NbMoPd (P4/nmm)

This crystal was modelled from VMoPd (P4/nmm) by replacing V by Nb.

How was it computed?
Structure relaxed by r2SCAN in our DFT code. Relaxed separately: the hybrid HSE06 (our DFT code), PBEsol (our DFT code) and the machine-learned potential PET-OMAD-S.

Computing times, on virtual CPUs of a shared AMD EPYC server
Method | k-points | One run
r2SCAN (our DFT code) | 11×11×4 | 45 s on 1 CPU
r2SCAN (VASP) | 11×11×4 | not given
PBEsol (our DFT code) | 11×11×4 | 28 s on 1 CPU
SCAN (VASP) | 11×11×4 | not given
rMS-RPBEl (VASP) | 11×11×4 | not given
HSE06 (our DFT code) | 9×9×3 | 61 s on 4 CPUs
PET-OMAD-S | n/a | under 1 s on 1 CPU
One run is the wall time to compute the 6-atom cell from scratch, at fixed geometry with those k-points, plus any analysis of its bands, orbitals and charges, which differs between methods.

HSE06 tends to make a metal's bands too wide and its moments too large, so a GGA is often nearer to measurement. The density of states is a broadened average over interpolated bands, and can be 20% or more from the value at the Fermi level itself.

Where are the atoms?
Tetragonal, P4/nmm (No. 129, origin choice 1), with a = 3.240 Å, c = 9.254 Å
Nb 2c (1/2, 0, 0.239)
Mo 2c (0, 1/2, 0.419)
Pd 2c (0, 1/2, 0.088)

What does the calculation predict?
Formation energy (eV/atom): r2SCAN gives −0.210, HSE06 gives −0.273, PBEsol gives −0.201, PET-OMAD-S gives −0.224
Volume per atom (Å³): r2SCAN gives 16.19, HSE06 gives 16.01, PBEsol gives 15.84, PET-OMAD-S gives 15.82
Bulk modulus (GPa): HSE06 gives 229, PBEsol gives 230, PET-OMAD-S gives 214
Density of states at E_F (states/eV per atom): r2SCAN gives 0.63, HSE06 gives 0.49, PBEsol gives 0.68
Shear modulus (GPa): HSE06 gives 79, PBEsol gives 76, PET-OMAD-S gives 66
Debye temperature from elasticity (K): HSE06 gives 370, PBEsol gives 361, PET-OMAD-S gives 338
Highest phonon at Γ (cm⁻¹): r2SCAN gives 266, HSE06 gives 282, PBEsol gives 264, PET-OMAD-S gives 242

It has no band gap in r2SCAN, and the states at the Fermi level are mainly Nb d and Mo d. It has none in HSE06 either.

What is known of its stability?
At 0 K, r2SCAN finds no imaginary vibration at the zone centre.